Relaxed structures: ZrOS

One point defect at a time was put into ZrOS: O vacancy; Zr vacancy. The perfect cell has 24 atoms. Its lattice was held, and the atoms relaxed.

A neutral O vacancy in ZrOS (P4/nmm), 24-atom cell, relaxed in r2SCAN (our DFT code):
{"group": "I-4m2", "cell": {"a": 7.202, "c": 12.753}, "sites": [["O", "2a", 0, 0, 0], ["O", "4f", 0, 0.5, 0.5005], ["O", "8g", 0.2444, 0.2444, 0.5], ["S", "8i", 0, 0.2476, 0.6836], ["S", "8i", 0, 0.2484, 0.1846], ["Zr", "8i", 0, 0.2515, 0.9024], ["Zr", "8i", 0, 0.2516, 0.3998]]}

A neutral O vacancy in ZrOS (P4/nmm), 24-atom cell, relaxed in PBEsol (Quantum ESPRESSO):
{"group": "I-4m2", "cell": {"a": 7.134, "c": 12.65}, "sites": [["O", "2a", 0, 0, 0], ["O", "4f", 0, 0.5, 0.5004], ["O", "8g", 0.2441, 0.2441, 0.5], ["S", "8i", 0, 0.2475, 0.6849], ["S", "8i", 0, 0.2484, 0.1857], ["Zr", "8i", 0, 0.2514, 0.902], ["Zr", "8i", 0, 0.2516, 0.3993]]}

A neutral O vacancy in ZrOS (P4/nmm), 24-atom cell, relaxed in r2SCAN+D3(BJ)-ATM (our DFT code):
{"group": "I-4m2", "cell": {"a": 7.182, "c": 12.714}, "sites": [["O", "2a", 0, 0, 0], ["O", "4f", 0, 0.5, 0.5005], ["O", "8g", 0.2444, 0.2444, 0.5], ["S", "8i", 0, 0.2476, 0.6838], ["S", "8i", 0, 0.2484, 0.1847], ["Zr", "8i", 0, 0.2514, 0.3997], ["Zr", "8i", 0, 0.2514, 0.9022]]}

A neutral Zr vacancy in ZrOS (P4/nmm), 24-atom cell, spin-polarized, relaxed in r2SCAN (our DFT code):
{"group": "I4mm", "cell": {"a": 7.202, "c": 12.753}, "sites": [["O", "8d", 0, 0.2448, 0.2485], ["O", "8d", 0, 0.268, 0.7584], ["S", "2a", 0, 0, 0.4308], ["S", "2a", 0, 0, 0.9391], ["S", "4b", 0, 0.5, 0.4443], ["S", "8c", 0.2443, 0.2443, 0.0601], ["Zr", "2a", 0, 0, 0.1465], ["Zr", "4b", 0, 0.5, 0.157], ["Zr", "8c", 0.2479, 0.2479, 0.8404]]}

A neutral Zr vacancy in ZrOS (P4/nmm), 24-atom cell, spin-polarized, relaxed in PBEsol (Quantum ESPRESSO):
{"group": "I4mm", "cell": {"a": 7.134, "c": 12.65}, "sites": [["O", "8d", 0, 0.2449, 0.2479], ["O", "8d", 0, 0.2674, 0.7583], ["S", "2a", 0, 0, 0.4364], ["S", "2a", 0, 0, 0.9408], ["S", "4b", 0, 0.5, 0.4448], ["S", "8c", 0.2435, 0.2435, 0.0575], ["Zr", "2a", 0, 0, 0.1465], ["Zr", "4b", 0, 0.5, 0.1574], ["Zr", "8c", 0.2494, 0.2494, 0.8414]]}

A neutral Zr vacancy in ZrOS (P4/nmm), 24-atom cell, spin-polarized, relaxed in r2SCAN+D3(BJ)-ATM (our DFT code):
{"group": "I4mm", "cell": {"a": 7.182, "c": 12.714}, "sites": [["O", "8d", 0, 0.2448, 0.2485], ["O", "8d", 0, 0.2674, 0.7581], ["S", "2a", 0, 0, 0.4316], ["S", "2a", 0, 0, 0.9393], ["S", "4b", 0, 0.5, 0.4441], ["S", "8c", 0.2448, 0.2448, 0.06], ["Zr", "2a", 0, 0, 0.1466], ["Zr", "4b", 0, 0.5, 0.1568], ["Zr", "8c", 0.2479, 0.2479, 0.8407]]}
